Relaxed structures: NaTlCdTe2

One point defect at a time was put into NaTlCdTe2: Tl vacancy; Li interstitial. The perfect cell has 30 atoms. Its lattice was held, and the atoms relaxed.

NaTlCdTe2 (C2/m), relaxed in SOGGA (VASP):
{"group": "C2/m", "cell": {"a": 17.067, "b": 4.778, "c": 8.911, "beta": 120.1}, "sites": [["Cd", "4i", 0.0605, 0.5, 0.7199], ["Na", "4i", 0.0936, 0, 0.2496], ["Te", "4i", 0.1185, 0, 0.9254], ["Te", "4i", 0.1336, 0.5, 0.4933], ["Tl", "4i", 0.2469, 0.5, 0.2296]]}

A neutral Tl vacancy in NaTlCdTe2 (C2/m), 30-atom cell, relaxed in r2SCAN (our DFT code):
29
Lattice="5.5367 0 -6.925 8.9585 -7.2163 1.5858 -8.9585 -7.2163 -1.5858" pbc="T T T"
Te 3.028 -9.568 -6.849
Na -3.322 -7.254 -6.651
Te 3.085 -4.811 -6.675
Tl -0.169 -9.551 -6.088
Tl -0.124 -4.811 -5.971
Cd 2.91 -12.027 -5.355
Te 11.987 -7.27 -5.263
Na 5.637 -9.584 -5.066
Cd 2.991 -7.278 -5.117
Cd 2.991 -2.344 -5.117
Na 5.738 -4.811 -4.813
Tl 8.789 -7.287 -4.502
Te 0.474 -12.027 -3.847
Te 0.49 -7.184 -3.659
Te 0.49 -2.438 -3.659
Te 5.062 -12.027 -3.309
Te 5.101 -7.263 -3.136
Te 5.101 -2.358 -3.136
Tl -3.293 -7.157 -2.507
Na -0.263 -9.675 -2.028
Cd 2.585 -12.027 -1.854
Te -6.54 -7.178 -1.788
Na -0.099 -4.811 -1.768
Cd 2.675 -7.129 -1.648
Cd 2.675 -2.492 -1.648
Tl 5.665 -9.681 -0.922
Na 8.695 -7.163 -0.443
Te 2.418 -9.66 -0.202
Te 2.472 -4.811 0.003

A neutral Tl vacancy in NaTlCdTe2 (C2/m), 30-atom cell, relaxed in PBEsol (our DFT code):
29
Lattice="5.5058 0 -6.9267 8.6423 -7.1579 1.3734 -8.6423 -7.1579 -1.3734" pbc="T T T"
Te 3.055 -9.469 -6.78
Te 3.134 -4.772 -6.587
Na -2.979 -7.21 -6.387
Tl -0.064 -9.438 -6.071
Tl -0.026 -4.772 -5.961
Te 11.698 -7.233 -5.407
Cd 2.938 -11.93 -5.334
Na 5.663 -9.492 -5.014
Cd 3.036 -7.213 -5.043
Cd 3.036 -2.331 -5.043
Tl 8.579 -7.264 -4.698
Na 5.808 -4.772 -4.748
Te 0.465 -11.93 -3.931
Te 0.5 -7.122 -3.691
Te 0.5 -2.422 -3.691
Te 5.03 -11.93 -3.284
Te 5.104 -7.207 -3.055
Te 5.104 -2.337 -3.055
Tl -3.135 -7.055 -2.291
Na -0.391 -9.614 -2.125
Cd 2.516 -11.93 -1.931
Na -0.113 -4.772 -1.778
Te -6.311 -7.108 -1.661
Cd 2.627 -7.074 -1.686
Cd 2.627 -2.47 -1.686
Tl 5.507 -9.647 -0.917
Na 8.252 -7.088 -0.752
Te 2.331 -9.594 -0.287
Te 2.464 -4.772 -0.042

A neutral Tl vacancy in NaTlCdTe2 (C2/m), 30-atom cell, relaxed in SOGGA (VASP):
29
Lattice="5.52 0 -6.9952 8.4469 -7.1676 1.2144 -8.4469 -7.1676 -1.2144" pbc="T T T"
Te 3.136 -9.481 -6.784
Te 3.22 -4.778 -6.576
Na -2.707 -7.219 -6.213
Tl 0.049 -9.446 -6.115
Tl 0.087 -4.778 -6.011
Te 11.583 -7.244 -5.57
Cd 2.974 -11.946 -5.356
Cd 3.066 -7.226 -5.052
Cd 3.066 -2.331 -5.052
Na 5.74 -9.506 -4.999
Tl 8.496 -7.278 -4.901
Na 5.889 -4.778 -4.74
Te 0.481 -11.946 -3.998
Te 0.511 -7.134 -3.749
Te 0.511 -2.423 -3.749
Te 5.034 -11.946 -3.293
Te 5.112 -7.224 -3.048
Te 5.112 -2.333 -3.048
Na -0.473 -9.635 -2.212
Tl -3.051 -7.05 -2.141
Cd 2.502 -11.946 -1.986
Na -0.149 -4.778 -1.841
Cd 2.609 -7.081 -1.736
Cd 2.609 -2.476 -1.736
Te -6.194 -7.117 -1.576
Na 7.974 -7.089 -0.997
Tl 5.396 -9.674 -0.926
Te 2.253 -9.607 -0.362
Te 2.425 -4.778 -0.103

A neutral Li interstitial in NaTlCdTe2 (C2/m), 30-atom cell, relaxed in r2SCAN (our DFT code):
31
Lattice="5.5367 0 -6.925 8.9585 -7.2163 1.5858 -8.9585 -7.2163 -1.5858" pbc="T T T"
Te 2.938 -9.542 -6.987
Te 2.938 -4.89 -6.987
Na -3.308 -7.216 -6.753
Tl -0.303 -9.616 -6.131
Tl -0.303 -4.816 -6.131
Cd 2.82 -11.88 -5.413
Cd 2.82 -2.552 -5.413
Cd 2.831 -7.216 -5.288
Te 11.859 -7.216 -5.21
Na 5.504 -9.619 -5.111
Na 5.504 -4.813 -5.111
Tl 8.562 -7.216 -4.526
Te 0.36 -7.216 -3.796
Te 0.46 -12.108 -3.735
Te 0.46 -2.324 -3.735
Te 4.909 -12.075 -3.348
Te 4.981 -7.216 -3.294
Te 4.909 -2.357 -3.348
Tl -3.24 -7.216 -2.591
Na -0.151 -9.636 -1.992
Li 11.498 -7.216 -2.039
Na -0.151 -4.796 -1.992
Te -6.528 -7.216 -1.84
Cd 2.51 -7.216 -1.802
Cd 2.554 -11.909 -1.67
Cd 2.554 -2.523 -1.67
Tl 5.651 -9.611 -0.963
Tl 5.651 -4.821 -0.963
Na 8.632 -7.216 -0.289
Te 2.412 -9.552 -0.115
Te 2.412 -4.881 -0.115

A neutral Li interstitial in NaTlCdTe2 (C2/m), 30-atom cell, relaxed in PBEsol (our DFT code):
31
Lattice="5.5058 0 -6.9267 8.6423 -7.1579 1.3734 -8.6423 -7.1579 -1.3734" pbc="T T T"
Te 2.949 -9.463 -6.918
Te 2.949 -4.853 -6.918
Na -2.966 -7.158 -6.514
Tl -0.204 -9.551 -6.082
Tl -0.204 -4.764 -6.082
Cd 2.839 -11.792 -5.366
Te 11.565 -7.158 -5.368
Cd 2.839 -2.524 -5.366
Cd 2.852 -7.158 -5.235
Na 5.523 -9.544 -5.079
Na 5.523 -4.772 -5.079
Tl 8.363 -7.158 -4.681
Te 0.45 -12.003 -3.773
Te 0.353 -7.158 -3.83
Te 0.45 -2.312 -3.773
Te 4.888 -11.982 -3.31
Te 4.968 -7.158 -3.254
Te 4.888 -2.333 -3.31
Tl -3.054 -7.158 -2.423
Li 11.22 -7.158 -2.207
Na -0.197 -9.556 -2.016
Na -0.197 -4.759 -2.016
Cd 2.468 -7.158 -1.85
Cd 2.502 -11.807 -1.718
Te -6.254 -7.158 -1.701
Cd 2.502 -2.509 -1.718
Tl 5.53 -9.548 -1.004
Tl 5.53 -4.768 -1.004
Na 8.272 -7.158 -0.545
Te 2.376 -9.47 -0.175
Te 2.376 -4.846 -0.175
